Relaxed structures: Mo2S3

Biaxial strain was applied to Mo2S3 in the (001) plane. Positive strain is tensile. The atoms and the rest of the lattice relaxed, so that the only stress is the imposed one.

Mo2S3 (P21/m), +0.75% biaxial strain in the (001) plane, relaxed in r2SCAN (VASP):
{"group": "P2_1/m", "cell": {"a": 6.187, "b": 3.229, "c": 8.654, "beta": 102.99}, "sites": [["Mo", "2e", 0.108, 0.75, 0.1229], ["Mo", "2e", 0.3142, 0.75, 0.5105], ["S", "2e", 0.0305, 0.25, 0.3426], ["S", "2e", 0.2714, 0.25, 0.9853], ["S", "2e", 0.4958, 0.25, 0.6956]]}

Mo2S3 (P21/m), +0.75% biaxial strain in the (001) plane, relaxed in PBEsol (GPAW):
{"group": "P2_1/m", "cell": {"a": 6.097, "b": 3.181, "c": 8.491, "beta": 102.86}, "sites": [["Mo", "2e", 0.1104, 0.75, 0.129], ["Mo", "2e", 0.3109, 0.75, 0.5096], ["S", "2e", 0.0261, 0.25, 0.3436], ["S", "2e", 0.2738, 0.25, 0.9839], ["S", "2e", 0.4926, 0.25, 0.6995]]}

Mo2S3 (P21/m), +1.5% biaxial strain in the (001) plane, relaxed in r2SCAN (VASP):
{"group": "P2_1/m", "cell": {"a": 6.233, "b": 3.254, "c": 8.615, "beta": 103.23}, "sites": [["Mo", "2e", 0.1083, 0.75, 0.122], ["Mo", "2e", 0.3148, 0.75, 0.5107], ["S", "2e", 0.0319, 0.25, 0.3431], ["S", "2e", 0.2697, 0.25, 0.9849], ["S", "2e", 0.4969, 0.25, 0.6956]]}

Mo2S3 (P21/m), +1.5% biaxial strain in the (001) plane, relaxed in PBEsol (GPAW):
{"group": "P2_1/m", "cell": {"a": 6.142, "b": 3.205, "c": 8.446, "beta": 103.04}, "sites": [["Mo", "2e", 0.1108, 0.75, 0.1289], ["Mo", "2e", 0.3114, 0.75, 0.5097], ["S", "2e", 0.0273, 0.25, 0.3442], ["S", "2e", 0.2717, 0.25, 0.9834], ["S", "2e", 0.4932, 0.25, 0.6995]]}

Mo2S3 (P21/m), +2.25% biaxial strain in the (001) plane, relaxed in r2SCAN (VASP):
{"group": "P2_1/m", "cell": {"a": 6.279, "b": 3.278, "c": 8.58, "beta": 103.48}, "sites": [["Mo", "2e", 0.1086, 0.75, 0.1208], ["Mo", "2e", 0.3154, 0.75, 0.511], ["S", "2e", 0.0335, 0.25, 0.3438], ["S", "2e", 0.268, 0.25, 0.9845], ["S", "2e", 0.4981, 0.25, 0.6955]]}

Mo2S3 (P21/m), +2.25% biaxial strain in the (001) plane, relaxed in PBEsol (GPAW):
{"group": "P2_1/m", "cell": {"a": 6.188, "b": 3.228, "c": 8.402, "beta": 103.24}, "sites": [["Mo", "2e", 0.1112, 0.75, 0.1289], ["Mo", "2e", 0.3119, 0.75, 0.5098], ["S", "2e", 0.0287, 0.25, 0.3448], ["S", "2e", 0.2695, 0.25, 0.983], ["S", "2e", 0.4937, 0.25, 0.6995]]}

Mo2S3 (P21/m), +2.25% biaxial strain in the (001) plane, other dimensions held, relaxed in r2SCAN (VASP):
{"group": "P2_1/m", "cell": {"a": 6.279, "b": 3.278, "c": 8.707, "beta": 103.03}, "sites": [["Mo", "2e", 0.1068, 0.75, 0.1194], ["Mo", "2e", 0.3163, 0.75, 0.5114], ["S", "2e", 0.0346, 0.25, 0.3437], ["S", "2e", 0.2684, 0.25, 0.986], ["S", "2e", 0.4983, 0.25, 0.6937]]}

Mo2S3 (P21/m), +2.25% biaxial strain in the (001) plane, other dimensions held, relaxed in PBEsol (GPAW):
{"group": "P2_1/m", "cell": {"a": 6.188, "b": 3.228, "c": 8.547, "beta": 102.96}, "sites": [["Mo", "2e", 0.11, 0.75, 0.1283], ["Mo", "2e", 0.3126, 0.75, 0.5097], ["S", "2e", 0.03, 0.25, 0.3447], ["S", "2e", 0.2692, 0.25, 0.9848], ["S", "2e", 0.4941, 0.25, 0.6973]]}
